Relaxed structures: AgCuIn4

In AgCuIn4, one Cu atom in 6 was replaced by Li, Ni or Pd. All runs used one cell of 36 atoms, in which the atoms and the lattice relaxed.

AgCuIn4 (Cccm), relaxed in r2SCAN:
{"group": "Cccm", "cell": {"a": 5.496, "b": 9.605, "c": 9.527}, "sites": [["Ag", "4a", 0, 0, 0.25], ["Cu", "4b", 0, 0.5, 0.25], ["In", "8k", 0.25, 0.25, 0.3409], ["In", "8l", 0.231, 0.407, 0]]}

AgCuIn4 (Cccm), relaxed in PBEsol:
{"group": "Cccm", "cell": {"a": 5.437, "b": 9.517, "c": 9.479}, "sites": [["Ag", "4a", 0, 0, 0.25], ["Cu", "4b", 0, 0.5, 0.25], ["In", "8k", 0.25, 0.25, 0.3414], ["In", "8l", 0.2339, 0.4074, 0]]}

AgCuIn4 (Cccm), relaxed in r2SCAN+rVV10:
{"group": "Cccm", "cell": {"a": 5.454, "b": 9.547, "c": 9.473}, "sites": [["Ag", "4a", 0, 0, 0.25], ["Cu", "4b", 0, 0.5, 0.25], ["In", "8k", 0.25, 0.25, 0.341], ["In", "8l", 0.2317, 0.4071, 0]]}

AgCuIn4 (Cccm), relaxed in HSE06:
{"group": "Cccm", "cell": {"a": 5.525, "b": 9.655, "c": 9.608}, "sites": [["Ag", "4a", 0, 0, 0.25], ["Cu", "4b", 0, 0.5, 0.25], ["In", "8k", 0.25, 0.25, 0.3415], ["In", "8l", 0.2336, 0.407, 0]]}

Li substituting for Cu in AgCuIn4 (Cccm), 1 in 6, relaxed in r2SCAN:
{"group": "C222", "cell": {"a": 9.614, "b": 16.502, "c": 9.577}, "sites": [["Ag", "2a", 0, 0, 0], ["Ag", "2d", 0, 0, 0.5], ["Ag", "4g", 0, 0.3346, 0], ["Ag", "4h", 0, 0.3315, 0.5], ["Cu", "2c", 0, 0.5, 0.5], ["Cu", "4g", 0, 0.1676, 0], ["Cu", "4h", 0, 0.1665, 0.5], ["In", "4k", 0.25, 0.25, 0.5931], ["In", "4k", 0.25, 0.25, 0.9089], ["In", "8l", 0.091, 0.0894, 0.7501], ["In", "8l", 0.0929, 0.4213, 0.7463], ["In", "8l", 0.0935, 0.244, 0.2498], ["In", "8l", 0.2464, 0.0852, 0.0922], ["In", "8l", 0.2496, 0.4161, 0.4112], ["Li", "2b", 0, 0.5, 0]]}

Li substituting for Cu in AgCuIn4 (Cccm), 1 in 6, relaxed in PBEsol:
{"group": "C222", "cell": {"a": 9.52, "b": 16.333, "c": 9.524}, "sites": [["Ag", "2a", 0, 0, 0], ["Ag", "2d", 0, 0, 0.5], ["Ag", "4g", 0, 0.3342, 0], ["Ag", "4h", 0, 0.3318, 0.5], ["Cu", "2c", 0, 0.5, 0.5], ["Cu", "4g", 0, 0.1674, 0], ["Cu", "4h", 0, 0.1663, 0.5], ["In", "4k", 0.25, 0.25, 0.5929], ["In", "4k", 0.25, 0.25, 0.9082], ["In", "8l", 0.091, 0.0884, 0.7501], ["In", "8l", 0.0922, 0.4203, 0.747], ["In", "8l", 0.093, 0.2448, 0.2499], ["In", "8l", 0.247, 0.0849, 0.0924], ["In", "8l", 0.2496, 0.4164, 0.41], ["Li", "2b", 0, 0.5, 0]]}

Li substituting for Cu in AgCuIn4 (Cccm), 1 in 6, relaxed in r2SCAN+rVV10:
{"group": "C222", "cell": {"a": 9.55, "b": 16.379, "c": 9.524}, "sites": [["Ag", "2a", 0, 0, 0], ["Ag", "2d", 0, 0, 0.5], ["Ag", "4g", 0, 0.3346, 0], ["Ag", "4h", 0, 0.3318, 0.5], ["Cu", "2c", 0, 0.5, 0.5], ["Cu", "4g", 0, 0.1678, 0], ["Cu", "4h", 0, 0.1662, 0.5], ["In", "4k", 0.25, 0.25, 0.5932], ["In", "4k", 0.25, 0.25, 0.9089], ["In", "8l", 0.0908, 0.089, 0.7502], ["In", "8l", 0.0932, 0.4212, 0.7467], ["In", "8l", 0.0934, 0.2442, 0.2501], ["In", "8l", 0.2466, 0.0851, 0.0922], ["In", "8l", 0.2496, 0.4162, 0.411], ["Li", "2b", 0, 0.5, 0]]}

Li substituting for Cu in AgCuIn4 (Cccm), 1 in 6, relaxed in HSE06:
{"group": "C222", "cell": {"a": 9.647, "b": 16.577, "c": 9.676}, "sites": [["Ag", "2a", 0, 0, 0], ["Ag", "2d", 0, 0, 0.5], ["Ag", "4g", 0, 0.3348, 0], ["Ag", "4h", 0, 0.3318, 0.5], ["Cu", "2c", 0, 0.5, 0.5], ["Cu", "4g", 0, 0.1678, 0], ["Cu", "4h", 0, 0.1665, 0.5], ["In", "4k", 0.25, 0.25, 0.5943], ["In", "4k", 0.25, 0.25, 0.9085], ["In", "8l", 0.0904, 0.0883, 0.7503], ["In", "8l", 0.0927, 0.4205, 0.7471], ["In", "8l", 0.0933, 0.2451, 0.25], ["In", "8l", 0.2469, 0.0849, 0.0932], ["In", "8l", 0.2495, 0.4161, 0.4105], ["Li", "2b", 0, 0.5, 0]]}

Ni substituting for Cu in AgCuIn4 (Cccm), 1 in 6, relaxed in r2SCAN:
{"group": "C222", "cell": {"a": 9.575, "b": 16.446, "c": 9.529}, "sites": [["Ag", "2a", 0, 0, 0], ["Ag", "2d", 0, 0, 0.5], ["Ag", "4g", 0, 0.3299, 0], ["Ag", "4h", 0, 0.335, 0.5], ["Cu", "2c", 0, 0.5, 0.5], ["Cu", "4g", 0, 0.1644, 0], ["Cu", "4h", 0, 0.1672, 0.5], ["In", "4k", 0.25, 0.25, 0.5894], ["In", "4k", 0.25, 0.25, 0.9072], ["In", "8l", 0.0898, 0.4234, 0.7557], ["In", "8l", 0.0929, 0.242, 0.2504], ["In", "8l", 0.0934, 0.0887, 0.749], ["In", "8l", 0.2436, 0.4185, 0.088], ["In", "8l", 0.2499, 0.4172, 0.4072], ["Ni", "2b", 0, 0.5, 0]]}

Ni substituting for Cu in AgCuIn4 (Cccm), 1 in 6, relaxed in PBEsol:
{"group": "C222", "cell": {"a": 9.493, "b": 16.297, "c": 9.462}, "sites": [["Ag", "2a", 0, 0, 0], ["Ag", "2d", 0, 0, 0.5], ["Ag", "4g", 0, 0.3305, 0], ["Ag", "4h", 0, 0.3348, 0.5], ["Cu", "2c", 0, 0.5, 0.5], ["Cu", "4g", 0, 0.1649, 0], ["Cu", "4h", 0, 0.1672, 0.5], ["In", "4k", 0.25, 0.25, 0.5907], ["In", "4k", 0.25, 0.25, 0.908], ["In", "8l", 0.0897, 0.4226, 0.7551], ["In", "8l", 0.0926, 0.2433, 0.2505], ["In", "8l", 0.0931, 0.0882, 0.7493], ["In", "8l", 0.2443, 0.4186, 0.0892], ["In", "8l", 0.2499, 0.083, 0.4075], ["Ni", "2b", 0, 0.5, 0]]}

Ni substituting for Cu in AgCuIn4 (Cccm), 1 in 6, relaxed in r2SCAN+rVV10:
{"group": "C222", "cell": {"a": 9.519, "b": 16.323, "c": 9.474}, "sites": [["Ag", "2a", 0, 0, 0], ["Ag", "2d", 0, 0, 0.5], ["Ag", "4g", 0, 0.3302, 0], ["Ag", "4h", 0, 0.335, 0.5], ["Cu", "2c", 0, 0.5, 0.5], ["Cu", "4g", 0, 0.1646, 0], ["Cu", "4h", 0, 0.1672, 0.5], ["In", "4k", 0.25, 0.25, 0.5901], ["In", "4k", 0.25, 0.25, 0.9076], ["In", "8l", 0.0899, 0.4231, 0.7554], ["In", "8l", 0.093, 0.2423, 0.2505], ["In", "8l", 0.0936, 0.0885, 0.7492], ["In", "8l", 0.2439, 0.4186, 0.0886], ["In", "8l", 0.25, 0.0829, 0.4073], ["Ni", "2b", 0, 0.5, 0]]}

Ni substituting for Cu in AgCuIn4 (Cccm), 1 in 6, relaxed in HSE06:
{"group": "C222", "cell": {"a": 9.616, "b": 16.546, "c": 9.597}, "sites": [["Ag", "2a", 0, 0, 0], ["Ag", "2d", 0, 0, 0.5], ["Ag", "4g", 0, 0.3298, 0], ["Ag", "4h", 0, 0.3352, 0.5], ["Cu", "2c", 0, 0.5, 0.5], ["Cu", "4g", 0, 0.1643, 0], ["Cu", "4h", 0, 0.1673, 0.5], ["In", "4k", 0.25, 0.25, 0.5906], ["In", "4k", 0.25, 0.25, 0.9077], ["In", "8l", 0.089, 0.4226, 0.7568], ["In", "8l", 0.0927, 0.2431, 0.2505], ["In", "8l", 0.0933, 0.088, 0.7491], ["In", "8l", 0.2426, 0.4191, 0.0885], ["In", "8l", 0.2499, 0.0828, 0.4067], ["Ni", "2b", 0, 0.5, 0]]}

Pd substituting for Cu in AgCuIn4 (Cccm), 1 in 6, relaxed in r2SCAN:
{"group": "C222", "cell": {"a": 9.591, "b": 16.501, "c": 9.567}, "sites": [["Ag", "2a", 0, 0, 0], ["Ag", "2d", 0, 0, 0.5], ["Ag", "4g", 0, 0.3273, 0], ["Ag", "4h", 0, 0.3344, 0.5], ["Cu", "2c", 0, 0.5, 0.5], ["Cu", "4g", 0, 0.1643, 0], ["Cu", "4h", 0, 0.1669, 0.5], ["In", "4k", 0.25, 0.25, 0.589], ["In", "4k", 0.25, 0.25, 0.9058], ["In", "8l", 0.0918, 0.4218, 0.7511], ["In", "8l", 0.0924, 0.2423, 0.2516], ["In", "8l", 0.0927, 0.0884, 0.749], ["In", "8l", 0.2477, 0.4159, 0.0896], ["In", "8l", 0.2499, 0.4174, 0.4075], ["Pd", "2b", 0, 0.5, 0]]}

Pd substituting for Cu in AgCuIn4 (Cccm), 1 in 6, relaxed in PBEsol:
{"group": "C222", "cell": {"a": 9.511, "b": 16.351, "c": 9.492}, "sites": [["Ag", "2a", 0, 0, 0], ["Ag", "2d", 0, 0, 0.5], ["Ag", "4g", 0, 0.3275, 0], ["Ag", "4h", 0, 0.334, 0.5], ["Cu", "2c", 0, 0.5, 0.5], ["Cu", "4g", 0, 0.1642, 0], ["Cu", "4h", 0, 0.1666, 0.5], ["In", "4k", 0.25, 0.25, 0.5893], ["In", "4k", 0.25, 0.25, 0.9056], ["In", "8l", 0.091, 0.4209, 0.7509], ["In", "8l", 0.0921, 0.2432, 0.2513], ["In", "8l", 0.0928, 0.0877, 0.7491], ["In", "8l", 0.2479, 0.4161, 0.0902], ["In", "8l", 0.2498, 0.4172, 0.4075], ["Pd", "2b", 0, 0.5, 0]]}

Pd substituting for Cu in AgCuIn4 (Cccm), 1 in 6, relaxed in r2SCAN+rVV10:
{"group": "C222", "cell": {"a": 9.538, "b": 16.38, "c": 9.504}, "sites": [["Ag", "2a", 0, 0, 0], ["Ag", "2d", 0, 0, 0.5], ["Ag", "4g", 0, 0.3274, 0], ["Ag", "4h", 0, 0.3339, 0.5], ["Cu", "2c", 0, 0.5, 0.5], ["Cu", "4g", 0, 0.1642, 0], ["Cu", "4h", 0, 0.1666, 0.5], ["In", "4k", 0.25, 0.25, 0.5885], ["In", "4k", 0.25, 0.25, 0.905], ["In", "8l", 0.0914, 0.4216, 0.7508], ["In", "8l", 0.0925, 0.2424, 0.2512], ["In", "8l", 0.0934, 0.0882, 0.749], ["In", "8l", 0.2479, 0.416, 0.0897], ["In", "8l", 0.2498, 0.4172, 0.4075], ["Pd", "2b", 0, 0.5, 0]]}

Pd substituting for Cu in AgCuIn4 (Cccm), 1 in 6, relaxed in HSE06:
{"group": "C222", "cell": {"a": 9.63, "b": 16.61, "c": 9.634}, "sites": [["Ag", "2a", 0, 0, 0], ["Ag", "2d", 0, 0, 0.5], ["Ag", "4g", 0, 0.3275, 0], ["Ag", "4h", 0, 0.3343, 0.5], ["Cu", "2c", 0, 0.5, 0.5], ["Cu", "4g", 0, 0.1642, 0], ["Cu", "4h", 0, 0.1666, 0.5], ["In", "4k", 0.25, 0.25, 0.5903], ["In", "4k", 0.25, 0.25, 0.9063], ["In", "8l", 0.091, 0.4213, 0.7521], ["In", "8l", 0.0921, 0.2432, 0.2516], ["In", "8l", 0.0925, 0.0876, 0.7489], ["In", "8l", 0.2467, 0.4165, 0.0892], ["In", "8l", 0.2497, 0.4172, 0.4064], ["Pd", "2b", 0, 0.5, 0]]}
